Ag2Cu3In (Cm)

The starting structure is that of Ag (P6_3/mmc), with 1/2 of the Ag replaced by Cu and 1/6 of the Ag replaced by In in one ordered arrangement.

How was it computed?
PBEsol: plane-wave DFT, gave the structure
HSE06: hybrid DFT, at the PBEsol geometry
SevenNet-l3i5: machine-learned potential, relaxed for itself
r2SCAN: meta-GGA DFT, relaxed for itself

Computing times, on virtual CPUs of a shared AMD EPYC server
Method | k-points | One run
PBEsol | 12×12×6 | 2.6 min on 1 CPU
r2SCAN | 12×12×6 | 70 s on 2 CPUs
HSE06 | 11×11×6 | 3.9 min on 8 CPUs
SevenNet-l3i5 | n/a | under 1 s on 1 CPU
One run is the wall time to compute the 6-atom cell from scratch, at fixed geometry with those k-points, plus any analysis of its bands, orbitals and charges, which differs between methods.

PBEsol: This metal's shear constants change too much with the k-mesh or smearing to give. HSE06 tends to make a metal's bands too wide and its moments too large, so a GGA is often nearer to measurement. The density of states is a broadened average over interpolated bands, and can be 20% or more from the value at the Fermi level itself.

What does the calculation predict?
Property | PBEsol | HSE06 | SevenNet-l3i5 | r2SCAN
Formation energy (eV/atom) | 0.053 | n/a | 0.061 | 0.063
Volume per atom (Å³) | 14.77 | n/a | 15.61 | 15.09
Bulk modulus (GPa) | 121 | n/a | 101 | 113
Density of states at E_F (states/eV per atom) | 0.31 | 0.23 | n/a | 0.28
Highest phonon at Γ (cm⁻¹) | 210 | n/a | 203 | 212

It has no band gap in PBEsol. It has none in HSE06 either.

What is known of its stability?
At 0 K, SevenNet-l3i5 finds it unstable, with imaginary vibration in a supercell of 24 atoms (down to 29i cm⁻¹). In PBEsol it is unstable against its elements.

Where are the atoms?
The crystal is monoclinic (Cm). Its primitive cell in extended XYZ format, in Å:
6
Lattice="0 -3.145 0 -4.6474 1.5725 0.2725 1.8519 0 -6.1699" pbc="T T T"
Cu -0.352 -1.572 -3.702
Cu -3.273 -1.572 -4.292
Cu -1.58 0 -5.271
Ag -4.155 -1.572 -1.332
Ag -2.165 0 -2.57
In -1.51 -1.572 -0.253